Relaxed structures: YSc5InN7

One point defect at a time was put into YSc5InN7: N vacancy (site 2 of 7); Y-on-Sc antisite (site 2 of 5); Sc vacancy (site 4 of 5). The perfect cell has 42 atoms. Its lattice was held, and the atoms relaxed.

YSc5InN7 (R3m), relaxed in r2SCAN:
{"group": "R3m", "cell": {"a": 3.247, "c": 55.27}, "sites": [["In", "3a", 0, 0, 0.9981], ["N", "3a", 0, 0, 0.0742], ["N", "3a", 0, 0, 0.214], ["N", "3a", 0, 0, 0.3557], ["N", "3a", 0, 0, 0.5008], ["N", "3a", 0, 0, 0.6398], ["N", "3a", 0, 0, 0.7875], ["N", "3a", 0, 0, 0.9273], ["Sc", "3a", 0, 0, 0.1443], ["Sc", "3a", 0, 0, 0.2842], ["Sc", "3a", 0, 0, 0.4311], ["Sc", "3a", 0, 0, 0.5708], ["Sc", "3a", 0, 0, 0.8576], ["Y", "3a", 0, 0, 0.7147]]}

YSc5InN7 (R3m), relaxed in PBEsol:
{"group": "R3m", "cell": {"a": 3.227, "c": 54.872}, "sites": [["In", "3a", 0, 0, 0.998], ["N", "3a", 0, 0, 0.0743], ["N", "3a", 0, 0, 0.2139], ["N", "3a", 0, 0, 0.3559], ["N", "3a", 0, 0, 0.5007], ["N", "3a", 0, 0, 0.6396], ["N", "3a", 0, 0, 0.7875], ["N", "3a", 0, 0, 0.9272], ["Sc", "3a", 0, 0, 0.1443], ["Sc", "3a", 0, 0, 0.2841], ["Sc", "3a", 0, 0, 0.4311], ["Sc", "3a", 0, 0, 0.5707], ["Sc", "3a", 0, 0, 0.8575], ["Y", "3a", 0, 0, 0.7147]]}

YSc5InN7 (R3m), relaxed in r2SCAN+rVV10:
{"group": "R3m", "cell": {"a": 3.24, "c": 55.148}, "sites": [["In", "3a", 0, 0, 0.998], ["N", "3a", 0, 0, 0.0742], ["N", "3a", 0, 0, 0.214], ["N", "3a", 0, 0, 0.3557], ["N", "3a", 0, 0, 0.5008], ["N", "3a", 0, 0, 0.6398], ["N", "3a", 0, 0, 0.7875], ["N", "3a", 0, 0, 0.9273], ["Sc", "3a", 0, 0, 0.1443], ["Sc", "3a", 0, 0, 0.2842], ["Sc", "3a", 0, 0, 0.4311], ["Sc", "3a", 0, 0, 0.5708], ["Sc", "3a", 0, 0, 0.8576], ["Y", "3a", 0, 0, 0.7147]]}

A neutral N vacancy (site 2 of 7) in YSc5InN7 (R3m), 42-atom cell, relaxed in r2SCAN:
41
Lattice="0 -5.6234 0 -4.87 2.8117 0 1.6233 -0.9372 -18.4232" pbc="T T T"
In 0 -3.749 -18.275
In -1.624 -0.937 -18.289
In -3.247 1.874 -18.275
N -3.247 -1.874 -16.96
N -0.001 -1.874 -16.959
N -1.624 0.937 -16.96
Sc -1.622 -2.811 -15.673
Sc -3.244 -0.001 -15.673
Sc 0 -0.001 -15.673
N -3.248 -3.747 -14.422
N -0.003 -3.749 -14.422
N -1.623 -0.937 -14.422
Sc -3.245 -1.876 -13.106
Sc 0.001 -1.875 -13.105
Sc -1.622 0.937 -13.106
N -1.624 -2.811 -11.839
N -3.248 0.001 -11.839
N -0.001 0 -11.839
Sc 0.005 -3.748 -10.553
Sc -1.626 -0.936 -10.553
Sc -3.245 1.87 -10.553
N -1.62 -4.683 -9.252
N -3.248 -1.879 -9.252
N -0.004 -1.872 -9.251
Sc -1.623 -2.811 -8.022
Sc -3.246 -0.001 -7.978
Sc 0 -0.001 -8.022
N 0.001 -3.749 -6.656
N -1.624 -0.937 -6.657
N -3.247 1.874 -6.656
Sc -1.544 -4.64 -5.464
Sc -3.247 -1.966 -5.464
Sc -0.081 -1.828 -5.463
N -1.623 -2.812 -4.092
N 0 0 -4.092
Y -0.039 -3.771 -2.612
Y -3.247 -3.704 -2.612
Y -1.584 -0.96 -2.611
N -3.246 -1.874 -1.256
N 0.001 -1.875 -1.254
N -1.623 0.936 -1.256

A neutral N vacancy (site 2 of 7) in YSc5InN7 (R3m), 42-atom cell, relaxed in PBEsol:
41
Lattice="0 -5.5901 0 -4.8412 2.7951 0 1.6137 -0.9317 -18.2906" pbc="T T T"
In -1.614 -0.932 -18.157
In 0 -3.727 -18.144
In -3.228 1.863 -18.144
N -3.227 -1.863 -16.825
N -0.002 -1.862 -16.825
N -1.614 0.931 -16.825
Sc -1.612 -2.795 -15.554
Sc -3.225 -0.002 -15.555
Sc 0.001 -0.001 -15.554
N -3.229 -3.724 -14.313
N -0.003 -3.727 -14.313
N -1.613 -0.932 -14.313
Sc -3.226 -1.864 -13.008
Sc 0.001 -1.864 -13.008
Sc -1.612 0.931 -13.008
N -1.614 -2.795 -11.75
N -3.229 0.001 -11.751
N 0 0 -11.75
Sc 0.005 -3.726 -10.477
Sc -1.616 -0.93 -10.477
Sc -3.226 1.859 -10.477
N -1.611 -4.655 -9.185
N -3.229 -1.868 -9.185
N -0.003 -1.861 -9.184
Sc -1.613 -2.795 -7.966
Sc 0 0 -7.966
Sc -3.226 -0.001 -7.924
N 0 -3.727 -6.611
N -1.614 -0.932 -6.612
N -3.228 1.864 -6.611
Sc -1.533 -4.612 -5.428
Sc -3.228 -1.956 -5.428
Sc -0.082 -1.816 -5.428
N -1.614 -2.795 -4.07
N 0 0.001 -4.07
Y -3.228 -3.681 -2.597
Y -0.04 -3.749 -2.597
Y -1.575 -0.954 -2.597
N -3.227 -1.864 -1.259
N -0.001 -1.863 -1.257
N -1.613 0.931 -1.259

A neutral N vacancy (site 2 of 7) in YSc5InN7 (R3m), 42-atom cell, relaxed in r2SCAN+rVV10:
41
Lattice="0 -5.6116 0 -4.8598 2.8058 0 1.6199 -0.9353 -18.3827" pbc="T T T"
In 0 -3.741 -18.236
In -1.62 -0.935 -18.249
In -3.24 1.87 -18.236
N -3.24 -1.87 -16.922
N -0.001 -1.87 -16.921
N -1.62 0.935 -16.922
Sc -1.619 -2.805 -15.64
Sc -3.238 -0.001 -15.64
Sc 0 -0.001 -15.64
N -3.241 -3.739 -14.39
N -0.003 -3.741 -14.39
N -1.619 -0.936 -14.391
Sc -3.238 -1.871 -13.078
Sc 0.001 -1.871 -13.077
Sc -1.618 0.935 -13.078
N -1.621 -2.805 -11.813
N -3.241 0.001 -11.814
N -0.001 0 -11.813
Sc 0.005 -3.74 -10.53
Sc -1.623 -0.934 -10.53
Sc -3.239 1.866 -10.53
N -1.617 -4.673 -9.232
N -3.241 -1.875 -9.232
N -0.003 -1.869 -9.231
Sc -1.62 -2.806 -8.003
Sc -3.239 -0.001 -7.961
Sc 0 0 -8.003
N 0.001 -3.741 -6.642
N -1.621 -0.935 -6.642
N -3.24 1.87 -6.642
Sc -1.544 -4.632 -5.45
Sc -3.24 -1.959 -5.45
Sc -0.078 -1.826 -5.449
N 0 -5.611 -4.084
N -1.62 -2.806 -4.084
Y -0.038 -3.762 -2.607
Y -3.24 -3.698 -2.607
Y -1.582 -0.957 -2.606
N -3.239 -1.87 -1.252
N -1.62 0.934 -1.252
N 0 -1.871 -1.25

A neutral Y-on-Sc antisite (site 2 of 5) in YSc5InN7 (R3m), 42-atom cell, relaxed in r2SCAN:
42
Lattice="0 -5.6234 0 -4.87 2.8117 0 1.6233 -0.9372 -18.4232" pbc="T T T"
In 0 -3.749 -18.307
In -1.623 -0.937 -18.306
In -3.247 1.875 -18.307
N -3.247 -1.874 -16.94
N 0 -1.874 -16.94
N -1.623 0.937 -16.94
Sc -1.623 -2.812 -15.715
Sc -3.247 0 -15.717
Sc 0 0 -15.715
N 0 -3.749 -14.421
N -1.624 -0.937 -14.421
N -3.247 1.874 -14.421
Sc -3.247 -1.872 -13.151
Sc 0.002 -1.876 -13.151
Sc -1.626 0.936 -13.151
N -1.623 -2.812 -11.864
N -3.247 0 -11.858
N 0 0 -11.864
Sc -0.012 -3.756 -10.593
Sc -3.247 -3.735 -10.593
Sc -1.611 -0.944 -10.593
N -1.573 -4.657 -9.3
N -3.247 -1.933 -9.3
N -0.051 -1.845 -9.3
Sc -1.623 -2.812 -7.977
Y -3.247 0 -7.976
Sc 0 0 -7.977
N -0.047 -3.776 -6.632
N -3.247 -3.695 -6.632
N -1.577 -0.964 -6.632
Sc -1.612 -4.68 -5.36
Sc -3.247 -1.887 -5.36
Sc -0.011 -1.868 -5.36
N -1.623 -2.812 -4.067
N -3.247 0 -4.071
N 0 0 -4.067
Y 0.001 -3.748 -2.627
Y -1.625 -0.936 -2.627
Y -3.247 1.873 -2.627
N -3.247 -1.875 -1.22
N 0 -1.874 -1.22
N -1.623 0.937 -1.22

A neutral Y-on-Sc antisite (site 2 of 5) in YSc5InN7 (R3m), 42-atom cell, relaxed in PBEsol:
42
Lattice="0 -5.5901 0 -4.8412 2.7951 0 1.6137 -0.9317 -18.2906" pbc="T T T"
In 0 -3.727 -18.176
In -1.614 -0.932 -18.175
In -3.227 1.863 -18.176
N -3.228 -1.863 -16.805
N 0 -1.863 -16.805
N -1.614 0.932 -16.805
Sc -1.614 -2.795 -15.598
Sc -3.228 0 -15.599
Sc 0 0 -15.598
N 0 -3.727 -14.312
N -1.614 -0.931 -14.312
N -3.228 1.863 -14.312
Sc -3.228 -1.862 -13.054
Sc 0.001 -1.864 -13.054
Sc -1.615 0.931 -13.054
N -1.614 -2.795 -11.776
N -3.228 0 -11.77
N 0 0 -11.776
Sc -3.227 -3.715 -10.517
Sc -0.01 -3.733 -10.517
Sc -1.603 -0.938 -10.517
N -1.564 -4.629 -9.234
N -3.228 -1.921 -9.234
N -0.05 -1.834 -9.233
Sc -1.614 -2.795 -7.922
Y -3.227 0 -7.921
Sc 0 0 -7.922
N -0.045 -3.753 -6.586
N -3.228 -3.675 -6.586
N -1.569 -0.958 -6.586
Sc -1.605 -4.653 -5.326
Sc -3.227 -1.874 -5.326
Sc -0.009 -1.858 -5.326
N -1.614 -2.795 -4.043
N -3.227 0 -4.046
N 0 0 -4.043
Y 0.001 -3.726 -2.613
Y -1.615 -0.931 -2.613
Y -3.227 1.862 -2.613
N -3.227 -1.864 -1.219
N 0 -1.863 -1.219
N -1.613 0.932 -1.219

A neutral Y-on-Sc antisite (site 2 of 5) in YSc5InN7 (R3m), 42-atom cell, relaxed in r2SCAN+rVV10:
42
Lattice="0 -5.6116 0 -4.8598 2.8058 0 1.6199 -0.9353 -18.3827" pbc="T T T"
In 0 -3.741 -18.266
In -1.62 -0.935 -18.265
In -3.24 1.871 -18.266
N -3.24 -1.871 -16.903
N 0 -1.87 -16.903
N -1.62 0.935 -16.903
Sc -1.62 -2.806 -15.681
Sc -3.24 0 -15.682
Sc 0 0 -15.681
N 0 -3.741 -14.391
N -1.62 -0.935 -14.391
N -3.24 1.87 -14.391
Sc -3.24 -1.868 -13.123
Sc 0.002 -1.872 -13.123
Sc -1.622 0.934 -13.123
N -1.62 -2.806 -11.839
N -3.24 0 -11.833
N 0 0 -11.839
Sc -3.24 -3.728 -10.57
Sc -0.011 -3.748 -10.57
Sc -1.609 -0.942 -10.57
N -1.569 -4.647 -9.28
N -3.24 -1.929 -9.28
N -0.051 -1.841 -9.28
Sc -1.62 -2.806 -7.959
Y -3.24 0 -7.958
Sc 0 0 -7.959
N -0.047 -3.768 -6.617
N -3.24 -3.687 -6.617
N -1.574 -0.962 -6.617
Sc -1.61 -4.671 -5.348
Sc -3.24 -1.882 -5.348
Sc -0.01 -1.865 -5.348
N -1.62 -2.806 -4.058
N -3.24 0 -4.062
N 0 0 -4.058
Y 0.001 -3.74 -2.62
Y -1.621 -0.935 -2.62
Y -3.24 1.869 -2.62
N -3.24 -1.871 -1.216
N 0 -1.87 -1.216
N -1.62 0.935 -1.216

A neutral Sc vacancy (site 4 of 5) in YSc5InN7 (R3m), 42-atom cell, spin-polarized, relaxed in r2SCAN:
41
Lattice="0 -5.6234 0 -4.87 2.8117 0 1.6233 -0.9372 -18.4232" pbc="T T T"
In 0 -3.761 -18.301
In -3.236 -3.743 -18.301
In -1.633 -0.932 -18.3
N -3.246 -1.875 -16.969
N -1.623 0.937 -16.969
N 0 -1.875 -16.922
Sc -1.586 -2.791 -15.628
Sc -3.284 0.022 -15.628
Sc 0.001 -0.043 -15.628
N 0 -3.889 -14.483
N -3.125 -3.679 -14.483
N -1.744 -0.867 -14.482
Sc -3.248 -1.874 -13.107
Sc -1.624 0.938 -13.107
N -0.001 -5.478 -11.751
N -1.75 -2.884 -11.751
N -3.122 -0.072 -11.752
Sc 0 -3.7 -10.614
Sc -1.582 -0.961 -10.614
Sc -3.289 1.85 -10.614
N 0 -1.874 -9.272
N -3.247 -1.874 -9.214
N -1.624 0.937 -9.214
Sc 0 -5.604 -8.007
Sc -1.64 -2.822 -8.007
Sc -3.23 -0.01 -8.007
N 0 -3.746 -6.675
N -1.621 -0.938 -6.675
N -3.249 1.873 -6.675
Sc -3.247 -1.874 -5.412
Sc 0 -1.874 -5.424
Sc -1.623 0.937 -5.412
N 0.001 -5.622 -4.105
N -1.625 -2.813 -4.105
N -3.245 -0.001 -4.106
Y 0 -3.749 -2.656
Y -1.623 -0.938 -2.653
Y -3.247 1.874 -2.656
N -3.242 -1.872 -1.24
N -0.004 -1.872 -1.24
N -1.623 0.932 -1.24

A neutral Sc vacancy (site 4 of 5) in YSc5InN7 (R3m), 42-atom cell, spin-polarized, relaxed in PBEsol (doubtful):
41
Lattice="0 -5.5901 0 -4.8412 2.7951 0 1.6137 -0.9317 -18.2906" pbc="T T T"
In -3.219 -3.722 -18.167
In 0 -3.737 -18.167
In -1.622 -0.927 -18.167
N -1.613 -4.658 -16.834
N -3.227 -1.864 -16.834
N 0 -1.863 -16.791
Sc -1.573 -2.773 -15.503
Sc -3.267 0.023 -15.504
Sc 0.001 -0.046 -15.503
N 0 -3.878 -14.369
N -3.096 -3.651 -14.369
N -1.745 -0.856 -14.368
Sc -3.228 -1.863 -13.014
Sc -1.614 0.932 -13.014
N 0 -5.441 -11.657
N -1.743 -2.87 -11.657
N -3.098 -0.075 -11.657
Sc 0 -3.676 -10.54
Sc -1.57 -0.957 -10.54
Sc -3.271 1.838 -10.54
N 0 -1.863 -9.196
N -3.228 -1.863 -9.145
N -1.614 0.932 -9.145
Sc 0 -5.573 -7.952
Sc -1.629 -2.804 -7.952
Sc -3.213 -0.008 -7.952
N 0 -3.724 -6.633
N -1.612 -0.933 -6.633
N -3.23 1.862 -6.633
Sc -3.228 -1.863 -5.379
Sc 0 -1.863 -5.389
Sc -1.614 0.932 -5.379
N 0 -5.588 -4.089
N -1.615 -2.796 -4.089
N -3.226 -0.001 -4.089
Y 0 -3.726 -2.641
Y -1.613 -0.932 -2.639
Y -3.228 1.863 -2.641
N -3.223 -1.861 -1.248
N -0.004 -1.861 -1.247
N -1.614 0.927 -1.248

A neutral Sc vacancy (site 4 of 5) in YSc5InN7 (R3m), 42-atom cell, spin-polarized, relaxed in r2SCAN+rVV10:
41
Lattice="0 -5.6116 0 -4.8598 2.8058 0 1.6199 -0.9353 -18.3827" pbc="T T T"
In 0 -3.752 -18.259
In -3.23 -3.736 -18.259
In -1.629 -0.93 -18.259
N -3.239 -1.871 -16.928
N 0 -1.871 -16.884
N -1.619 0.935 -16.928
Sc -1.582 -2.785 -15.594
Sc -3.278 0.022 -15.594
Sc 0.001 -0.043 -15.594
N 0 -3.877 -14.449
N -3.122 -3.673 -14.449
N -1.737 -0.868 -14.448
Sc -3.241 -1.87 -13.078
Sc -1.621 0.936 -13.078
N 0 -5.47 -11.728
N -1.743 -2.876 -11.728
N -3.118 -0.07 -11.728
Sc 0 -3.692 -10.591
Sc -1.578 -0.96 -10.591
Sc -3.282 1.846 -10.591
N 0 -1.87 -9.251
N -3.24 -1.87 -9.197
N -1.62 0.935 -9.197
Sc 0 -5.593 -7.989
Sc -1.636 -2.815 -7.989
Sc -3.224 -0.009 -7.989
N 0 -3.739 -6.662
N -1.618 -0.936 -6.662
N -3.242 1.87 -6.662
Sc -3.24 -1.87 -5.401
Sc 0 -1.87 -5.411
Sc -1.62 0.935 -5.401
N 0 -5.61 -4.098
N -1.621 -2.807 -4.098
N -3.239 -0.001 -4.098
Y 0 -3.741 -2.649
Y -1.619 -0.936 -2.646
Y -3.24 1.87 -2.649
N -3.235 -1.868 -1.236
N -0.004 -1.868 -1.236
N -1.62 0.93 -1.236
